Ti2MoRu (Fm-3m)

This crystal was derived from Ti2MoAl (Fm-3m) by replacing Al by Ru.

Structure relaxed by r2SCAN in our DFT code. Relaxed separately: PBEsol (our DFT code) and the machine-learned potential PET-OMat-S.

Computing times, on virtual CPUs of a shared AMD EPYC server
Method | k-points | One run
r2SCAN (our DFT code) | 10×10×10 | 15 s on 1 CPU
PBEsol (our DFT code) | 10×10×10 | 10 s on 1 CPU
v2-sregTM (VASP) | 10×10×10 | not given
LAK (VASP) | 10×10×10 | not given
HSE06 (our DFT code) | 8×8×8 | 38 s on 2 CPUs
PET-OMat-S | n/a | under 1 s on 1 CPU
One run is the wall time to compute the 4-atom cell from scratch, at fixed geometry with those k-points, plus any analysis of its bands, orbitals and charges, which differs between methods.

The plasma energy is the unscreened one, from the bands' slopes on the Fermi surface, which was sampled on a fine grid of its own, and not on the k-mesh. It is not the plasmon's energy, which is shifted by transitions between bands. Among metals that have been measured, Drude fits to optical data mostly come within 10% of such values for simple and noble metals. They are up to about 40% lower for transition metals and their compounds, and lower still for strongly correlated ones. The resistivity is only the part that phonons cause in a perfect, ordered crystal, by the Boltzmann equation with harmonic phonons and no thermal expansion. ABINIT's is scaled to our DFT code's PBEsol plasma energy. In tests, half of 74 compounds measured 1.1 to 2 times r2SCAN's value, or 1.2 to 2.1 times PBEsol's, in part from their defects. A quarter measured more, carbides often several times as much, and a few about a third less than was computed.

The crystal is cubic, Fm-3m (No. 225), with a = 6.211 Å. Its sites are Ru 4b (0, 0, 1/2); Ti 8c (1/4, 1/4, 1/4); Mo 4a (0, 0, 0).

Method | Formation energy (eV/atom) | Volume per atom (Å³) | Resistivity from phonons at 300 K (mean over directions), in μΩ cm | Drude plasma energy (mean over directions), in eV
r2SCAN | −0.411 | 14.98 | 10.8 | 7.17
PBEsol | −0.391 | 14.65 | 9.4 | 7.29
PET-OMat-S | −0.382 | 15.19 | n/a | n/a

It has no band gap in r2SCAN, and the states at the Fermi level are mainly Ti d and Mo d. It has none in HSE06 either.

At 0 K, r2SCAN finds no imaginary vibration in a supercell of 256 atoms.